Tetragonal Mn2FeCoAl8 from first principles

This crystal was modelled from MnFeAl4 (P4/mmm) by replacing 50% of the Fe by Co in an ordered pattern.

How was it computed?
We optimised the atoms and lattice with plane-wave PBEsol in our DFT code, keeping the symmetry. For comparison we relaxed it with the hybrid HSE06 (our DFT code) and the machine-learned potential MACE-MPA-0.

Computing times, on virtual CPUs of a shared AMD EPYC server
Method | k-points | One run
PBEsol (our DFT code) | 7×7×7 | 83 s on 1 CPU
r2SCAN (our DFT code) | 7×7×7 | 62 s on 1 CPU
HSE06 (our DFT code) | 7×7×7 | 64 s on 12 CPUs
MACE-MPA-0 | n/a | under 1 s on 1 CPU
PBEsol+DMFT (w2dynamics) | 8×8×8 | not given
One run is the wall time to compute the 12-atom cell from scratch, at fixed geometry with those k-points, plus any analysis of its bands, orbitals and charges, which differs between methods. DMFT's k-points and times are for primitive cells, which can have fewer atoms, and one run covers its bands and all the iterations of its loop.

The formation energy's elemental references include antiferromagnetic fcc Mn. HSE06 tends to make a metal's bands too wide and its moments too large, so a GGA is often nearer to measurement. Bulk Mn2FeCoAl8 was computed with parallel spins. At its relaxed geometry under PBEsol, the lower of two antiparallel starts ends within 15 meV per magnetic atom, so the true order is left open.

What does the calculation predict?
Property | PBEsol | HSE06 | MACE-MPA-0
Formation energy (eV/atom) | −0.319 | n/a | −0.342
Spin moment per atom (μB) | 0.21 | 0.30 | n/a
Volume per atom (Å³) | 12.76 | n/a | 12.69
Bulk modulus (GPa) | 148 | n/a | 144

It has no band gap in PBEsol. It has none in HSE06 either. r2SCAN in our DFT code disagrees on the spin moment per atom, giving 0.50 μB. Local-orbital LDA in the program CP2K has no result, as it didn't converge within the allowed steps. Dynamical mean-field theory (PBEsol+DMFT in w2dynamics; U = 7.3 eV and J = 0.88 eV on Co d; U = 6.6 eV and J = 0.82 eV on Fe d; U = 6 eV and J = 0.76 eV on Mn d) describes the paramagnet at 600 K. Such results depend on U and J. The paramagnet is a metal whose quasiparticles are damped, so its mass enhancement is rough. It has a mass enhancement of 2.1 and unscreened d moments of up to 1.0 μB.

What is known of its stability?
At 0 K, PBEsol finds no imaginary vibration at the zone centre. Its PBEsol energy of mixing from MnFeAl4 and MnCoAl4 in the P4/mmm structure is +6 meV/atom.

Where are the atoms?
data_Mn2FeCoAl8
_symmetry_space_group_name_H-M 'I4/mmm'
_symmetry_Int_Tables_number 139
_cell_length_a 4.247
_cell_length_b 4.247
_cell_length_c 16.98
_cell_angle_alpha 90
_cell_angle_beta 90
_cell_angle_gamma 90
loop_
_atom_site_label
_atom_site_fract_x
_atom_site_fract_y
_atom_site_fract_z
Al1 0 0.5 0.076
Al2 0 0 0.3263
Al3 0 0 0.1719
Mn1 0 0.5 0.25
Co1 0 0 0.5
Fe1 0 0 0